Computed properties of SrCaPt8B2 (P6/mmm)

The starting structure is a calculated one, made by putting other elements into a structure from the Materials Project or the Crystallography Open Database and relaxing it with the learned potential PET-OMat.

We optimised the atoms and lattice with plane-wave r2SCAN in our DFT code, keeping the symmetry. We then ran PBEsol+SOC (GPAW) on the result. For comparison we relaxed it with PBEsol (our DFT code) and the hybrid HISS+SOC (our DFT code).

Computing times, on virtual CPUs of a shared AMD EPYC server
Method | k-points | One run
r2SCAN (our DFT code) | 6×6×4 | 60 s on 1 CPU
r2SCAN (VASP) | 6×6×4 | not given
PBEsol (our DFT code) | 6×6×4 | 35 s on 1 CPU
PBEsol+SOC (GPAW) | 6×6×4 | not given
HLE17 (VASP) | 6×6×4 | not given
r2SCAN+SOC (our DFT code) | 6×6×4 | 59 s on 2 CPUs
HISS+SOC (our DFT code) | 6×6×4 | 3.2 min on 16 CPUs
HSE06 (our DFT code) | 6×6×4 | 47 s on 6 CPUs
One run is the wall time to compute the 12-atom cell from scratch, at fixed geometry with those k-points, plus any analysis of its bands, orbitals and charges, which differs between methods.

HISS+SOC tends to make a metal's bands too wide and its moments too large, so a GGA is often nearer to measurement. HISS is a doubly range-separated hybrid on PBE, with exact exchange only at middle range. The density of states is a broadened average over interpolated bands, and can be 20% or more from the value at the Fermi level itself. The k-mesh alone can make changes of about 3% in the density of states, so its trend here is hardly resolved.

Property | r2SCAN | PBEsol | HISS+SOC | PBEsol+SOC
Formation energy (eV/atom) | −0.729 | −0.656 | n/a | n/a
Density of states within 0.4 eV of E_F (states/eV per atom) | 0.46 | 0.50 | 0.31 | 0.52

At 0 K, the hybrid HSE06 in our DFT code finds it unstable against strain.

data_SrCaPt8B2
_symmetry_space_group_name_H-M 'P6/mmm'
_symmetry_Int_Tables_number 191
_cell_length_a 5.507
_cell_length_b 5.507
_cell_length_c 7.517
_cell_angle_alpha 90
_cell_angle_beta 90
_cell_angle_gamma 120
loop_
_atom_site_label
_atom_site_fract_x
_atom_site_fract_y
_atom_site_fract_z
B1 0.3333 0.6667 0.5
Ca1 0 0 0.5
Sr1 0 0 0
Pt1 0.3333 0.6667 0
Pt2 0 0.5 0.3035